Computed properties of Cs2KLa3Te6 (C2/m)

Cs2KLa3Te6 was derived from CsAcTe2 (R-3m) by replacing 33.3% of the Cs by K in an ordered pattern, then replacing Ac by La.

How was it computed?
We optimised the atoms and lattice with plane-wave r2SCAN in our DFT code, keeping the symmetry. We then ran the hybrid HSE06 (VASP) on the result. For comparison we relaxed it with PBEsol (our DFT code).

Computing times, on virtual CPUs of a shared AMD EPYC server
Method | k-points | One run
r2SCAN (our DFT code) | 3×3×3 | 75 s on 2 CPUs
PBEsol (our DFT code) | 3×3×3 | 80 s on 1 CPU
r2SCAN+D3(BJ) (our DFT code) | 3×3×3 | 57 s on 2 CPUs
HISS (our DFT code) | 2×2×2 | 84 s on 4 CPUs
HSE06 (VASP) | 2×2×2 | not given
One run is the wall time to compute the 12-atom cell from scratch, at fixed geometry with those k-points, plus any analysis of its bands, orbitals and charges, which differs between methods.

Spin-orbit coupling is left out of the properties listed below, though the crystal holds Te.

What does the calculation predict?
Property | r2SCAN | HSE06 | PBEsol
Band gap (eV) | 2.01 | 2.28 | 1.55
Formation energy (eV/atom) | −1.762 | n/a | −1.452
Volume per atom (Å³) | 42.68 | n/a | 40.61
Mean static permittivity | 12.2 | n/a | 13.3
Bulk modulus (GPa) | n/a | n/a | 27
Harmonic-mean hole mass (m_e) | 0.53 | n/a | 0.47

In r2SCAN the gap is indirect; the valence edge is mainly Te p; the conduction edge is mainly La d. TASK in the program VASP has no result, as it failed a test of convergence.

What is known of its stability?
At 0 K, r2SCAN finds no imaginary vibration at the zone centre.

Where are the atoms?
The crystal is monoclinic (C2/m). Its primitive cell in fractional coordinates:
a, b, c = 8.242, 8.241, 9.131 Å; α, β, γ = 81.35°, 107.51°, 120°
Te 0.9008 0.3283 0.7022
Te 0.2288 0 0.7019
Te 0.5724 0.6717 0.7022
Te 0.7712 0 0.2981
Te 0.0992 0.6717 0.2978
Te 0.4276 0.3283 0.2978
K 0 0 0
Cs 0.3336 0.6672 0
Cs 0.6664 0.3328 0
La 0.5 0 0.5
La 0.8327 0.6654 0.5
La 0.1673 0.3346 0.5